Relaxed structures: TaMoSe4

In TaMoSe4, one Ta atom in 4 was replaced by Fe, Nb or Sb. All runs used one cell of 24 atoms, in which the atoms and the lattice relaxed.

TaMoSe4 (P-6m2), relaxed in rev-vdW-DF2 (VASP):
{"group": "P-6m2", "cell": {"a": 3.377, "c": 12.932}, "sites": [["Mo", "1d", "1/3", "2/3", 0.5], ["Se", "2g", 0, 0, 0.3724], ["Se", "2h", "1/3", "2/3", 0.132], ["Ta", "1a", 0, 0, 0]]}

Fe substituting for Ta in TaMoSe4 (P-6m2), 1 in 4, relaxed in rev-vdW-DF2 (VASP) (doubtful):
{"group": "P-6m2", "cell": {"a": 6.688, "c": 12.893}, "sites": [["Fe", "1a", 0, 0, 0], ["Mo", "1f", "2/3", "1/3", 0.5], ["Mo", "3k", 0.1666, 0.3333, 0.5], ["Se", "2g", 0, 0, 0.3714], ["Se", "2i", "2/3", "1/3", 0.133], ["Se", "6n", 0.0002, 0.5001, 0.371], ["Se", "6n", 0.1594, 0.3188, 0.1274], ["Ta", "3j", 0.5009, 0.0018, 0]]}

Nb substituting for Ta in TaMoSe4 (P-6m2), 1 in 4, relaxed in rev-vdW-DF2 (VASP):
{"group": "P-6m2", "cell": {"a": 6.756, "c": 12.923}, "sites": [["Mo", "1f", "2/3", "1/3", 0.5], ["Mo", "3k", 0.1667, 0.3334, 0.5], ["Nb", "1a", 0, 0, 0], ["Se", "2g", 0, 0, 0.3724], ["Se", "2i", "2/3", "1/3", 0.13], ["Se", "6n", 0.1666, 0.3332, 0.1327], ["Se", "6n", 0.5, 0.0001, 0.3724], ["Ta", "3j", 0.0055, 0.5027, 0]]}

Sb substituting for Ta in TaMoSe4 (P-6m2), 1 in 4, relaxed in rev-vdW-DF2 (VASP):
{"group": "P-6m2", "cell": {"a": 6.848, "c": 12.964}, "sites": [["Mo", "1f", "2/3", "1/3", 0.5], ["Mo", "3k", 0.1667, 0.3334, 0.5], ["Sb", "1a", 0, 0, 0], ["Se", "2g", 0, 0, 0.3738], ["Se", "2i", "2/3", "1/3", 0.1263], ["Se", "6n", 0.1775, 0.355, 0.1376], ["Se", "6n", 0.5002, 0.0004, 0.3738], ["Ta", "3j", 0.014, 0.507, 0]]}
